Computed properties of Rb2PtO2 (Immm)

Rb2PtO2 was derived from K2PtS2 (Immm) by replacing K by Rb, then replacing S by O.

Our DFT code relaxed the cell in r2SCAN, with our DFT code's soft PAW datasets, plane waves to 500 eV, Gaussian smearing of 0.02 eV. That geometry also served for the hybrid HSE06 (our DFT code) and RPA@r2SCAN (VASP). A copy was also relaxed with PBEsol (our DFT code).

Computing times, on virtual CPUs of a shared AMD EPYC server
Method | k-points | One run
r2SCAN (our DFT code) | 8×8×8 | 38 s on 1 CPU
PBEsol (our DFT code) | 8×8×8 | 25 s on 1 CPU
r2SCAN (our DFT code, second run) | 8×8×8 | 23 s on 1 CPU
HSE06 (our DFT code) | 4×4×4 | 30 s on 1 CPU
DD-RSH-CAM (our DFT code) | 4×4×4 | 40 s on 1 CPU
RPA@r2SCAN (VASP) | n/a | not given
One run is the wall time to compute the 5-atom cell from scratch, at fixed geometry with those k-points, plus any analysis of its bands, orbitals and charges, which differs between methods. One run of DD-RSH-CAM (our DFT code) leaves out the run for its permittivity. The RPA's time for a cell covers about twenty starts of its program, on the primitive cell and several k-meshes, which count as one run.

Spin-orbit coupling is left out of the properties listed below, though the crystal holds Pt. The RPA's numerical error is about 5 meV per atom in a crystal with a clear gap and 15 in one without, or at times three times that, so it doesn't resolve smaller differences.

Property | Method and value
Band gap (eV) | r2SCAN gives 1.82, HSE06 gives 3.16, PBEsol gives 1.40
Formation energy (eV/atom) | r2SCAN gives −1.149, PBEsol gives −1.030, RPA@r2SCAN gives −1.168
Volume per atom (Å³) | r2SCAN gives 18.18, PBEsol gives 17.77
Mean static permittivity | r2SCAN gives 8.9, PBEsol gives 9.8
Bulk modulus (GPa) | PBEsol gives 61
Harmonic-mean electron mass (m_e) | r2SCAN gives 1.679, PBEsol gives 1.556

In r2SCAN the gap is indirect; the valence edge is mainly O p and Pt d; the conduction edge is mainly Pt d and O p. The hybrid DD-RSH-CAM in our DFT code disagrees on the band gap, giving 4.79 eV. The machine-learned potential SevenNet-l3i5 disagrees on the volume per atom, giving 19.66 Å³.

At 0 K, r2SCAN finds no imaginary vibration at the zone centre.

The crystal is orthorhombic, Immm (No. 71), with a = 3.241 Å, b = 6.157 Å, c = 9.111 Å. Its sites are O 4g (0, 0.210, 0); Rb 4i (0, 0, 0.323); Pt 2b (1/2, 0, 0).